Relaxed structures: FeCo7

In FeCo7, every Fe atom was replaced by Mn or W. Each began in the structure of FeCo7, and the atoms and the lattice relaxed within its symmetry.

WCo7 (Pmm2), held on the lattice of FeCo7, spin-polarized, relaxed in PBE (VASP):
{"group": "Pmm2", "cell": {"a": 2.491, "b": 4.064, "c": 8.641}, "sites": [["Co", "1a", 0, 0, 0.8336], ["Co", "1b", 0, 0.5, 0.1593], ["Co", "1b", 0, 0.5, 0.6676], ["Co", "1c", 0.5, 0, 0.0723], ["Co", "1c", 0.5, 0, 0.5958], ["Co", "1d", 0.5, 0.5, 0.4259], ["Co", "1d", 0.5, 0.5, 0.914], ["W", "1a", 0, 0, 0.3314]]}
